Relaxed structures: SrCaRuO4

In SrCaRuO4, every Sr atom was replaced by Ba or Pb. Each began in the structure of SrCaRuO4, and the atoms and the lattice relaxed within its symmetry.

SrCaRuO4 (I4mm), unstable to distortion according to a learned potential, relaxed in PBEsol (Quantum ESPRESSO):
{"group": "I4mm", "cell": {"a": 3.802, "c": 12.381}, "sites": [["Ca", "2a", 0, 0, 0.6483], ["O", "2a", 0, 0, 0.163], ["O", "2a", 0, 0, 0.8309], ["O", "4b", 0, 0.5, 0.0033], ["Ru", "2a", 0, 0, 0.0001], ["Sr", "2a", 0, 0, 0.3511]]}

BaCaRuO4 (I4mm), unstable to distortion according to a learned potential, relaxed in PBEsol (Quantum ESPRESSO):
{"group": "I4mm", "cell": {"a": 3.858, "c": 12.769}, "sites": [["Ba", "2a", 0, 0, 0.3495], ["Ca", "2a", 0, 0, 0.6435], ["O", "2a", 0, 0, 0.157], ["O", "2a", 0, 0, 0.8325], ["O", "4b", 0, 0.5, 0.0084], ["Ru", "2a", 0, 0, 0.0007]]}
